Relaxed structures: In3Cu5O4

Hydrostatic pressure was applied to In3Cu5O4. The atoms and the lattice relaxed at each pressure.

In3Cu5O4 (Pm), at 2 GPa, relaxed in PBEsol (VASP):
{"group": "Pm", "cell": {"a": 5.176, "b": 6.339, "c": 5.616, "beta": 109.05}, "sites": [["Cu", "1a", 0.7206, 0, 0.9773], ["Cu", "1a", 0.7225, 0, 0.4696], ["Cu", "1b", 0.8126, 0.5, 0.1199], ["Cu", "2c", 0.2733, 0.2279, 0.4385], ["In", "1b", 0.6983, 0.5, 0.5783], ["In", "2c", 0.2036, 0.2404, 0.9238], ["O", "1a", 0.4752, 0, 0.6459], ["O", "1a", 0.9663, 0, 0.2987], ["O", "1b", 0.1771, 0.5, 0.3007], ["O", "1b", 0.4736, 0.5, 0.8848]]}

In3Cu5O4 (Pm), at 4 GPa, relaxed in PBEsol (VASP):
{"group": "Pm", "cell": {"a": 5.161, "b": 6.165, "c": 5.565, "beta": 108.2}, "sites": [["Cu", "1a", 0.7211, 0, 0.9913], ["Cu", "1a", 0.7286, 0, 0.4855], ["Cu", "1b", 0.8035, 0.5, 0.1056], ["Cu", "2c", 0.2812, 0.2288, 0.4393], ["In", "1b", 0.7096, 0.5, 0.5674], ["In", "2c", 0.1964, 0.2394, 0.9228], ["O", "1a", 0.4752, 0, 0.6611], ["O", "1a", 0.9717, 0, 0.3088], ["O", "1b", 0.1686, 0.5, 0.2853], ["O", "1b", 0.4665, 0.5, 0.8706]]}

In3Cu5O4 (Pm), at 6 GPa, relaxed in PBEsol (VASP):
{"group": "Pm", "cell": {"a": 5.131, "b": 6.049, "c": 5.526, "beta": 107.57}, "sites": [["Cu", "1a", 0.7203, 0, 0.0023], ["Cu", "1a", 0.7346, 0, 0.4988], ["Cu", "1b", 0.7971, 0.5, 0.0955], ["Cu", "2c", 0.2876, 0.229, 0.4388], ["In", "1b", 0.7172, 0.5, 0.5595], ["In", "2c", 0.1903, 0.2387, 0.921], ["O", "1a", 0.4745, 0, 0.6727], ["O", "1a", 0.9763, 0, 0.3158], ["O", "1b", 0.1639, 0.5, 0.2756], ["O", "1b", 0.4604, 0.5, 0.8601]]}

In3Cu5O4 (Pm), at 8 GPa, relaxed in PBEsol (VASP):
{"group": "Pm", "cell": {"a": 5.106, "b": 5.954, "c": 5.487, "beta": 107.04}, "sites": [["Cu", "1a", 0.7188, 0, 0.0117], ["Cu", "1a", 0.7403, 0, 0.5099], ["Cu", "1b", 0.7908, 0.5, 0.087], ["Cu", "2c", 0.2939, 0.2294, 0.4383], ["In", "1b", 0.7243, 0.5, 0.5533], ["In", "2c", 0.1849, 0.2379, 0.9197], ["O", "1a", 0.4739, 0, 0.6819], ["O", "1a", 0.981, 0, 0.3211], ["O", "1b", 0.1593, 0.5, 0.2676], ["O", "1b", 0.4539, 0.5, 0.8516]]}
